Relaxed structures: TaPt

Films of TaPt with (110) faces were cut to different thicknesses. Each has the bulk's composition, and bare surfaces. The in-plane lattice was held at the bulk's, and all atoms relaxed.

TaPt (P4/nmm), relaxed in r2SCAN+D3(BJ):
{"group": "P4/nmm", "origin": 2, "cell": {"a": 3.33, "c": 5.947}, "sites": [["Pt", "2c", 0.25, 0.25, 0.3644], ["Ta", "2c", 0.25, 0.25, 0.8516]]}

The (110) surface of TaPt (P4/nmm), 7.1 Å film, relaxed in r2SCAN:
12
Lattice="5.9751 0 0 0 4.729 0 0 0 17.7168" pbc="T T F"
Pt 3.887 1.182 6.471
Pt 2.088 3.547 6.471
Ta 0.932 1.182 6.607
Ta 5.043 3.547 6.607
Pt 2.222 1.182 8.858
Ta 5.067 1.182 8.858
Ta 0.908 3.547 8.858
Pt 3.753 3.547 8.858
Ta 0.932 1.182 11.11
Ta 5.043 3.547 11.11
Pt 3.887 1.182 11.245
Pt 2.088 3.547 11.245

The (110) surface of TaPt (P4/nmm), 7.1 Å film, relaxed in PBEsol:
12
Lattice="5.9147 0 0 0 4.7139 0 0 0 17.7168" pbc="T T F"
Pt 3.832 1.178 6.49
Pt 2.082 3.535 6.49
Ta 0.916 1.178 6.602
Ta 4.998 3.535 6.602
Pt 2.201 1.178 8.858
Ta 5.024 1.178 8.858
Ta 0.891 3.535 8.858
Pt 3.714 3.535 8.858
Ta 0.916 1.178 11.115
Ta 4.998 3.535 11.115
Pt 3.832 1.178 11.227
Pt 2.082 3.535 11.227

The (110) surface of TaPt (P4/nmm), 7.1 Å film, relaxed in r2SCAN+D3(BJ):
12
Lattice="5.9468 0 0 0 4.7103 0 0 0 17.7168" pbc="T T F"
Pt 3.863 1.178 6.472
Pt 2.083 3.533 6.472
Ta 0.926 1.178 6.602
Ta 5.021 3.533 6.602
Pt 2.211 1.178 8.858
Ta 5.046 1.178 8.858
Ta 0.901 3.533 8.858
Pt 3.736 3.533 8.858
Ta 0.926 1.178 11.115
Ta 5.021 3.533 11.115
Pt 3.863 1.178 11.245
Pt 2.083 3.533 11.245

The (110) surface of TaPt (P4/nmm), 9.4 Å film, relaxed in r2SCAN:
16
Lattice="5.9751 0 0 0 4.729 0 0 0 20.0751" pbc="T T F"
Pt 3.901 1.182 6.48
Pt 2.074 3.547 6.48
Ta 0.916 1.182 6.59
Ta 5.059 3.547 6.59
Ta 5.08 1.182 8.841
Ta 0.895 3.547 8.841
Pt 2.186 1.182 8.856
Pt 3.789 3.547 8.856
Ta 0.895 1.182 11.234
Pt 3.789 1.182 11.22
Pt 2.186 3.547 11.22
Ta 5.08 3.547 11.234
Ta 5.059 1.182 13.485
Ta 0.916 3.547 13.485
Pt 2.074 1.182 13.595
Pt 3.901 3.547 13.595

The (110) surface of TaPt (P4/nmm), 9.4 Å film, relaxed in PBEsol:
16
Lattice="5.9147 0 0 0 4.7139 0 0 0 20.0751" pbc="T T F"
Pt 3.848 1.178 6.501
Pt 2.067 3.535 6.501
Ta 0.901 1.178 6.59
Ta 5.014 3.535 6.59
Ta 5.035 1.178 8.843
Ta 0.879 3.535 8.843
Pt 2.169 1.178 8.862
Pt 3.745 3.535 8.862
Ta 0.879 1.178 11.232
Pt 3.745 1.178 11.213
Pt 2.169 3.535 11.213
Ta 5.035 3.535 11.232
Ta 5.014 1.178 13.485
Ta 0.901 3.535 13.485
Pt 2.067 1.178 13.574
Pt 3.848 3.535 13.574

The (110) surface of TaPt (P4/nmm), 9.4 Å film, relaxed in r2SCAN+D3(BJ):
16
Lattice="5.9468 0 0 0 4.7103 0 0 0 20.0751" pbc="T T F"
Pt 3.877 1.178 6.484
Pt 2.07 3.533 6.484
Ta 0.911 1.178 6.588
Ta 5.036 3.533 6.588
Ta 5.059 1.178 8.843
Ta 0.888 3.533 8.843
Pt 2.177 1.178 8.859
Pt 3.77 3.533 8.859
Ta 0.888 1.178 11.232
Pt 3.77 1.178 11.216
Pt 2.177 3.533 11.216
Ta 5.059 3.533 11.232
Ta 5.036 1.178 13.487
Ta 0.911 3.533 13.487
Pt 2.07 1.178 13.591
Pt 3.877 3.533 13.591

The (110) surface of TaPt (P4/nmm), 11.8 Å film, relaxed in r2SCAN:
20
Lattice="5.9751 0 0 0 4.729 0 0 0 22.4335" pbc="T T F"
Pt 3.89 1.182 6.471
Pt 2.085 3.547 6.471
Ta 0.929 1.182 6.593
Ta 5.046 3.547 6.593
Ta 5.082 1.182 8.837
Ta 0.893 3.547 8.837
Pt 2.193 1.182 8.859
Pt 3.782 3.547 8.859
Ta 0.888 1.182 11.217
Pt 3.805 1.182 11.217
Pt 2.17 3.547 11.217
Ta 5.087 3.547 11.217
Pt 2.193 1.182 13.575
Ta 5.082 1.182 13.596
Ta 0.893 3.547 13.596
Pt 3.782 3.547 13.575
Ta 0.929 1.182 15.841
Ta 5.046 3.547 15.841
Pt 3.89 1.182 15.962
Pt 2.085 3.547 15.962

The (110) surface of TaPt (P4/nmm), 11.8 Å film, relaxed in PBEsol:
20
Lattice="5.9147 0 0 0 4.7139 0 0 0 22.4335" pbc="T T F"
Pt 3.837 1.178 6.494
Pt 2.078 3.535 6.494
Ta 0.914 1.178 6.598
Ta 5.001 3.535 6.598
Ta 5.037 1.178 8.844
Ta 0.877 3.535 8.844
Pt 2.177 1.178 8.868
Pt 3.738 3.535 8.868
Ta 0.875 1.178 11.217
Pt 3.759 1.178 11.217
Pt 2.156 3.535 11.217
Ta 5.04 3.535 11.217
Pt 2.177 1.178 13.565
Ta 5.037 1.178 13.59
Ta 0.877 3.535 13.59
Pt 3.738 3.535 13.565
Ta 0.914 1.178 15.835
Ta 5.001 3.535 15.835
Pt 3.837 1.178 15.94
Pt 2.078 3.535 15.94

The (110) surface of TaPt (P4/nmm), 11.8 Å film, relaxed in r2SCAN+D3(BJ):
20
Lattice="5.9468 0 0 0 4.7103 0 0 0 22.4335" pbc="T T F"
Pt 3.866 1.178 6.479
Pt 2.081 3.533 6.479
Ta 0.924 1.178 6.595
Ta 5.023 3.533 6.595
Ta 5.061 1.178 8.843
Ta 0.886 3.533 8.843
Pt 2.184 1.178 8.867
Pt 3.763 3.533 8.867
Ta 0.881 1.178 11.217
Pt 3.785 1.178 11.217
Pt 2.162 3.533 11.217
Ta 5.066 3.533 11.217
Pt 2.184 1.178 13.567
Ta 5.061 1.178 13.591
Ta 0.886 3.533 13.591
Pt 3.763 3.533 13.567
Ta 0.924 1.178 15.838
Ta 5.023 3.533 15.838
Pt 3.866 1.178 15.955
Pt 2.081 3.533 15.955

The (110) surface of TaPt (P4/nmm), 14.2 Å film, relaxed in r2SCAN:
24
Lattice="5.9751 0 0 0 4.729 0 0 0 24.7919" pbc="T T F"
Pt 3.898 1.182 6.466
Pt 2.077 3.547 6.466
Ta 0.919 1.182 6.588
Ta 5.056 3.547 6.588
Pt 2.195 1.182 8.848
Ta 5.074 1.182 8.838
Ta 0.901 3.547 8.838
Pt 3.78 3.547 8.848
Ta 0.889 1.182 11.206
Pt 3.805 1.182 11.226
Pt 2.17 3.547 11.226
Ta 5.086 3.547 11.206
Pt 2.17 1.182 13.566
Ta 5.086 1.182 13.586
Ta 0.889 3.547 13.586
Pt 3.805 3.547 13.566
Pt 3.78 1.182 15.944
Pt 2.195 3.547 15.944
Ta 0.901 1.182 15.954
Ta 5.074 3.547 15.954
Ta 5.056 1.182 18.204
Ta 0.919 3.547 18.204
Pt 2.077 1.182 18.326
Pt 3.898 3.547 18.326

The (110) surface of TaPt (P4/nmm), 14.2 Å film, relaxed in PBEsol:
24
Lattice="5.9147 0 0 0 4.7139 0 0 0 24.7919" pbc="T T F"
Pt 3.845 1.178 6.494
Pt 2.07 3.535 6.494
Ta 0.904 1.178 6.596
Ta 5.011 3.535 6.596
Ta 5.029 1.178 8.848
Ta 0.885 3.535 8.848
Pt 2.177 1.178 8.86
Pt 3.738 3.535 8.86
Ta 0.877 1.178 11.21
Pt 3.757 1.178 11.228
Pt 2.157 3.535 11.228
Ta 5.038 3.535 11.21
Pt 2.157 1.178 13.564
Ta 5.038 1.178 13.582
Ta 0.877 3.535 13.582
Pt 3.757 3.535 13.564
Ta 0.885 1.178 15.944
Pt 3.738 1.178 15.932
Pt 2.177 3.535 15.932
Ta 5.029 3.535 15.944
Ta 5.011 1.178 18.196
Ta 0.904 3.535 18.196
Pt 2.07 1.178 18.297
Pt 3.845 3.535 18.297

The (110) surface of TaPt (P4/nmm), 14.2 Å film, relaxed in r2SCAN+D3(BJ):
24
Lattice="5.9468 0 0 0 4.7103 0 0 0 24.7919" pbc="T T F"
Pt 3.874 1.178 6.479
Pt 2.073 3.533 6.479
Ta 0.914 1.178 6.595
Ta 5.033 3.533 6.595
Ta 5.053 1.178 8.848
Ta 0.894 3.533 8.848
Pt 2.185 1.178 8.86
Pt 3.761 3.533 8.86
Ta 0.882 1.178 11.21
Pt 3.784 1.178 11.229
Pt 2.162 3.533 11.229
Ta 5.065 3.533 11.21
Pt 2.162 1.178 13.563
Ta 5.065 1.178 13.582
Ta 0.882 3.533 13.582
Pt 3.784 3.533 13.563
Ta 0.894 1.178 15.944
Pt 3.761 1.178 15.932
Pt 2.185 3.533 15.932
Ta 5.053 3.533 15.944
Ta 5.033 1.178 18.197
Ta 0.914 3.533 18.197
Pt 2.073 1.178 18.313
Pt 3.874 3.533 18.313
